Relaxed structures: Hf5Ge4

One point defect at a time was put into Hf5Ge4: Ge vacancy (8-fold site); Hf vacancy (8-fold site). The perfect cell has 36 atoms. Its lattice was held, and the atoms relaxed.

Hf5Ge4 (P63/mcm), relaxed in r2SCAN (VASP):
{"group": "P6_3/mcm", "cell": {"a": 8.211, "c": 5.625}, "sites": [["Ge", "2b", 0, 0, 0], ["Ge", "6g", 0, 0.3919, 0.25], ["Hf", "4d", "1/3", "2/3", 0], ["Hf", "6g", 0, 0.2731, 0.75]]}

Hf5Ge4 (P63/mcm), relaxed in PBEsol (VASP):
{"group": "P6_3/mcm", "cell": {"a": 8.162, "c": 5.587}, "sites": [["Ge", "2b", 0, 0, 0], ["Ge", "6g", 0, 0.3905, 0.75], ["Hf", "4d", "1/3", "2/3", 0], ["Hf", "6g", 0, 0.2742, 0.25]]}

Hf5Ge4 (P63/mcm), relaxed in N12 (VASP):
{"group": "P6_3/mcm", "cell": {"a": 8.136, "c": 5.562}, "sites": [["Ge", "2b", 0, 0, 0], ["Ge", "6g", 0, 0.3912, 0.75], ["Hf", "4d", "1/3", "2/3", 0], ["Hf", "6g", 0, 0.2728, 0.25]]}

A neutral Ge vacancy (8-fold site) in Hf5Ge4 (P63/mcm), 36-atom cell, relaxed in r2SCAN (VASP):
{"group": "P-31m", "cell": {"a": 8.211, "c": 11.251}, "sites": [["Ge", "1b", 0, 0, 0.5], ["Ge", "2e", 0, 0, 0.2493], ["Ge", "6k", 0, 0.3892, 0.8756], ["Ge", "6k", 0, 0.3914, 0.3735], ["Hf", "2c", "1/3", "2/3", 0], ["Hf", "2d", "1/3", "2/3", 0.5], ["Hf", "4h", "1/3", "2/3", 0.2488], ["Hf", "6k", 0, 0.2658, 0.1208], ["Hf", "6k", 0, 0.2734, 0.6235]]}

A neutral Ge vacancy (8-fold site) in Hf5Ge4 (P63/mcm), 36-atom cell, relaxed in PBEsol (VASP):
{"group": "P-31m", "cell": {"a": 8.162, "c": 11.174}, "sites": [["Ge", "1b", 0, 0, 0.5], ["Ge", "2e", 0, 0, 0.2494], ["Ge", "6k", 0, 0.3888, 0.8751], ["Ge", "6k", 0, 0.3899, 0.3733], ["Hf", "2c", "1/3", "2/3", 0], ["Hf", "2d", "1/3", "2/3", 0.5], ["Hf", "4h", "1/3", "2/3", 0.249], ["Hf", "6k", 0, 0.2661, 0.12], ["Hf", "6k", 0, 0.2744, 0.6235]]}

A neutral Ge vacancy (8-fold site) in Hf5Ge4 (P63/mcm), 36-atom cell, relaxed in N12 (VASP):
{"group": "P-31m", "cell": {"a": 8.136, "c": 11.125}, "sites": [["Ge", "1b", 0, 0, 0.5], ["Ge", "2e", 0, 0, 0.2514], ["Ge", "6k", 0, 0.3895, 0.8755], ["Ge", "6k", 0, 0.3904, 0.373], ["Hf", "2c", "1/3", "2/3", 0], ["Hf", "2d", "1/3", "2/3", 0.5], ["Hf", "4h", "1/3", "2/3", 0.2488], ["Hf", "6k", 0, 0.2638, 0.1205], ["Hf", "6k", 0, 0.2737, 0.6232]]}

A neutral Hf vacancy (8-fold site) in Hf5Ge4 (P63/mcm), 36-atom cell, relaxed in r2SCAN (VASP):
{"group": "P312", "cell": {"a": 8.211, "c": 11.251}, "sites": [["Ge", "1a", 0, 0, 0], ["Ge", "1b", 0, 0, 0.5], ["Ge", "2g", 0, 0, 0.2468], ["Ge", "6l", 0.004, 0.3943, 0.3747], ["Ge", "6l", 0.3937, 0.0053, 0.8731], ["Hf", "1d", "1/3", "2/3", 0.5], ["Hf", "1e", "2/3", "1/3", 0], ["Hf", "1f", "2/3", "1/3", 0.5], ["Hf", "2h", "1/3", "2/3", 0.2355], ["Hf", "2i", "2/3", "1/3", 0.2517], ["Hf", "6l", 0.0023, 0.2758, 0.1233], ["Hf", "6l", 0.2726, 0, 0.626]]}

A neutral Hf vacancy (8-fold site) in Hf5Ge4 (P63/mcm), 36-atom cell, relaxed in PBEsol (VASP):
{"group": "P312", "cell": {"a": 8.162, "c": 11.174}, "sites": [["Ge", "1a", 0, 0, 0], ["Ge", "1b", 0, 0, 0.5], ["Ge", "2g", 0, 0, 0.2468], ["Ge", "6l", 0.004, 0.393, 0.3746], ["Ge", "6l", 0.3921, 0.0053, 0.8735], ["Hf", "1d", "1/3", "2/3", 0.5], ["Hf", "1e", "2/3", "1/3", 0], ["Hf", "1f", "2/3", "1/3", 0.5], ["Hf", "2h", "1/3", "2/3", 0.2357], ["Hf", "2i", "2/3", "1/3", 0.2516], ["Hf", "6l", 0.0026, 0.2771, 0.1232], ["Hf", "6l", 0.2736, 0.0001, 0.6262]]}

A neutral Hf vacancy (8-fold site) in Hf5Ge4 (P63/mcm), 36-atom cell, relaxed in N12 (VASP):
{"group": "P312", "cell": {"a": 8.136, "c": 11.125}, "sites": [["Ge", "1a", 0, 0, 0], ["Ge", "1b", 0, 0, 0.5], ["Ge", "2g", 0, 0, 0.2474], ["Ge", "6l", 0.004, 0.3937, 0.3745], ["Ge", "6l", 0.393, 0.0053, 0.8738], ["Hf", "1d", "1/3", "2/3", 0.5], ["Hf", "1e", "2/3", "1/3", 0], ["Hf", "1f", "2/3", "1/3", 0.5], ["Hf", "2h", "1/3", "2/3", 0.2335], ["Hf", "2i", "2/3", "1/3", 0.2514], ["Hf", "6l", 0.0007, 0.2729, 0.6261], ["Hf", "6l", 0.0022, 0.2749, 0.1235]]}
